Relaxed structures: Ca4MgAg5

In Ca4MgAg5, one Ca atom in 16 (8-fold site) was replaced by Sc, Sr or Hf. All runs used one cell of 40 atoms, in which the atoms and the lattice relaxed.

Ca4MgAg5 (P4/mmm), relaxed in r2SCAN:
{"group": "P4/mmm", "cell": {"a": 3.615, "c": 18.089}, "sites": [["Ag", "1d", 0.5, 0.5, 0.5], ["Ag", "2h", 0.5, 0.5, 0.0804], ["Ag", "2h", 0.5, 0.5, 0.292], ["Ca", "2g", 0, 0, 0.1882], ["Ca", "2g", 0, 0, 0.396], ["Mg", "1a", 0, 0, 0]]}

Ca4MgAg5 (P4/mmm), relaxed in PBEsol:
{"group": "P4/mmm", "cell": {"a": 3.576, "c": 17.884}, "sites": [["Ag", "1d", 0.5, 0.5, 0.5], ["Ag", "2h", 0.5, 0.5, 0.0808], ["Ag", "2h", 0.5, 0.5, 0.2923], ["Ca", "2g", 0, 0, 0.1886], ["Ca", "2g", 0, 0, 0.3961], ["Mg", "1a", 0, 0, 0]]}

Sc substituting for Ca (8-fold site) in Ca4MgAg5 (P4/mmm), 1 in 16, relaxed in r2SCAN:
{"group": "I4mm", "cell": {"a": 7.179, "c": 36.276}, "sites": [["Ag", "8c", 0.2307, 0.2307, 0.247], ["Ag", "8c", 0.2318, 0.2318, 0.1491], ["Ag", "8c", 0.2406, 0.2406, 0.8533], ["Ag", "8c", 0.2466, 0.2466, 0.5407], ["Ag", "8c", 0.248, 0.248, 0.4599], ["Ca", "2a", 0, 0, 0.0934], ["Ca", "2a", 0, 0, 0.3035], ["Ca", "2a", 0, 0, 0.4048], ["Ca", "2a", 0, 0, 0.5969], ["Ca", "2a", 0, 0, 0.6978], ["Ca", "2a", 0, 0, 0.7979], ["Ca", "2a", 0, 0, 0.9068], ["Ca", "4b", 0, 0.5, 0.0953], ["Ca", "4b", 0, 0.5, 0.1981], ["Ca", "4b", 0, 0.5, 0.3007], ["Ca", "4b", 0, 0.5, 0.4056], ["Mg", "2a", 0, 0, 0.0004], ["Mg", "2a", 0, 0, 0.5004], ["Mg", "4b", 0, 0.5, 0.0005], ["Sc", "2a", 0, 0, 0.1979]]}

Sc substituting for Ca (8-fold site) in Ca4MgAg5 (P4/mmm), 1 in 16, relaxed in PBEsol:
{"group": "I4mm", "cell": {"a": 7.099, "c": 35.904}, "sites": [["Ag", "8c", 0.2295, 0.2295, 0.247], ["Ag", "8c", 0.2316, 0.2316, 0.1491], ["Ag", "8c", 0.239, 0.239, 0.8531], ["Ag", "8c", 0.2462, 0.2462, 0.5409], ["Ag", "8c", 0.2477, 0.2477, 0.4598], ["Ca", "2a", 0, 0, 0.0934], ["Ca", "2a", 0, 0, 0.304], ["Ca", "2a", 0, 0, 0.4045], ["Ca", "2a", 0, 0, 0.5972], ["Ca", "2a", 0, 0, 0.6979], ["Ca", "2a", 0, 0, 0.7974], ["Ca", "2a", 0, 0, 0.9069], ["Ca", "4b", 0, 0.5, 0.0955], ["Ca", "4b", 0, 0.5, 0.1981], ["Ca", "4b", 0, 0.5, 0.3007], ["Ca", "4b", 0, 0.5, 0.4054], ["Mg", "2a", 0, 0, 0.0005], ["Mg", "2a", 0, 0, 0.5003], ["Mg", "4b", 0, 0.5, 0.0005], ["Sc", "2a", 0, 0, 0.1978]]}

Sr substituting for Ca (8-fold site) in Ca4MgAg5 (P4/mmm), 1 in 16, relaxed in r2SCAN:
{"group": "I4mm", "cell": {"a": 7.244, "c": 36.379}, "sites": [["Ag", "8c", 0.2385, 0.2385, 0.7517], ["Ag", "8c", 0.2399, 0.2399, 0.6443], ["Ag", "8c", 0.246, 0.246, 0.3546], ["Ag", "8c", 0.2483, 0.2483, 0.0396], ["Ag", "8c", 0.2494, 0.2494, 0.9598], ["Ca", "2a", 0, 0, 0.0939], ["Ca", "2a", 0, 0, 0.3018], ["Ca", "2a", 0, 0, 0.4064], ["Ca", "2a", 0, 0, 0.5915], ["Ca", "2a", 0, 0, 0.6978], ["Ca", "2a", 0, 0, 0.8052], ["Ca", "2a", 0, 0, 0.9062], ["Ca", "4b", 0, 0.5, 0.0933], ["Ca", "4b", 0, 0.5, 0.1979], ["Ca", "4b", 0, 0.5, 0.3028], ["Ca", "4b", 0, 0.5, 0.4062], ["Mg", "2a", 0, 0, 0.4994], ["Mg", "2a", 0, 0, 0.9997], ["Mg", "4b", 0, 0.5, 0.4997], ["Sr", "2a", 0, 0, 0.1981]]}

Sr substituting for Ca (8-fold site) in Ca4MgAg5 (P4/mmm), 1 in 16, relaxed in PBEsol:
{"group": "I4mm", "cell": {"a": 7.161, "c": 35.988}, "sites": [["Ag", "8c", 0.238, 0.238, 0.7517], ["Ag", "8c", 0.2401, 0.2401, 0.6445], ["Ag", "8c", 0.245, 0.245, 0.3544], ["Ag", "8c", 0.2481, 0.2481, 0.0399], ["Ag", "8c", 0.2493, 0.2493, 0.9596], ["Ca", "2a", 0, 0, 0.0942], ["Ca", "2a", 0, 0, 0.3014], ["Ca", "2a", 0, 0, 0.4064], ["Ca", "2a", 0, 0, 0.5918], ["Ca", "2a", 0, 0, 0.6978], ["Ca", "2a", 0, 0, 0.8053], ["Ca", "2a", 0, 0, 0.9058], ["Ca", "4b", 0, 0.5, 0.0935], ["Ca", "4b", 0, 0.5, 0.198], ["Ca", "4b", 0, 0.5, 0.3028], ["Ca", "4b", 0, 0.5, 0.406], ["Mg", "2a", 0, 0, 0.4995], ["Mg", "2a", 0, 0, 0.9997], ["Mg", "4b", 0, 0.5, 0.4997], ["Sr", "2a", 0, 0, 0.1982]]}

Hf substituting for Ca (8-fold site) in Ca4MgAg5 (P4/mmm), 1 in 16, relaxed in r2SCAN:
{"group": "I4mm", "cell": {"a": 7.169, "c": 36.31}, "sites": [["Ag", "8c", 0.228, 0.228, 0.2462], ["Ag", "8c", 0.2288, 0.2288, 0.1498], ["Ag", "8c", 0.2396, 0.2396, 0.8532], ["Ag", "8c", 0.2464, 0.2464, 0.5407], ["Ag", "8c", 0.2474, 0.2474, 0.4599], ["Ca", "2a", 0, 0, 0.0936], ["Ca", "2a", 0, 0, 0.3034], ["Ca", "2a", 0, 0, 0.4046], ["Ca", "2a", 0, 0, 0.597], ["Ca", "2a", 0, 0, 0.6977], ["Ca", "2a", 0, 0, 0.7976], ["Ca", "2a", 0, 0, 0.9071], ["Ca", "4b", 0, 0.5, 0.0956], ["Ca", "4b", 0, 0.5, 0.198], ["Ca", "4b", 0, 0.5, 0.3004], ["Ca", "4b", 0, 0.5, 0.4056], ["Hf", "2a", 0, 0, 0.1978], ["Mg", "2a", 0, 0, 0.0006], ["Mg", "2a", 0, 0, 0.5004], ["Mg", "4b", 0, 0.5, 0.0006]]}

Hf substituting for Ca (8-fold site) in Ca4MgAg5 (P4/mmm), 1 in 16, relaxed in PBEsol:
{"group": "I4mm", "cell": {"a": 7.093, "c": 35.92}, "sites": [["Ag", "8c", 0.2275, 0.2275, 0.2464], ["Ag", "8c", 0.2289, 0.2289, 0.1498], ["Ag", "8c", 0.2385, 0.2385, 0.8531], ["Ag", "8c", 0.246, 0.246, 0.5409], ["Ag", "8c", 0.2473, 0.2473, 0.4597], ["Ca", "2a", 0, 0, 0.0935], ["Ca", "2a", 0, 0, 0.3038], ["Ca", "2a", 0, 0, 0.4044], ["Ca", "2a", 0, 0, 0.5973], ["Ca", "2a", 0, 0, 0.6978], ["Ca", "2a", 0, 0, 0.7973], ["Ca", "2a", 0, 0, 0.907], ["Ca", "4b", 0, 0.5, 0.0957], ["Ca", "4b", 0, 0.5, 0.1981], ["Ca", "4b", 0, 0.5, 0.3005], ["Ca", "4b", 0, 0.5, 0.4054], ["Hf", "2a", 0, 0, 0.1978], ["Mg", "2a", 0, 0, 0.0005], ["Mg", "2a", 0, 0, 0.5004], ["Mg", "4b", 0, 0.5, 0.0006]]}
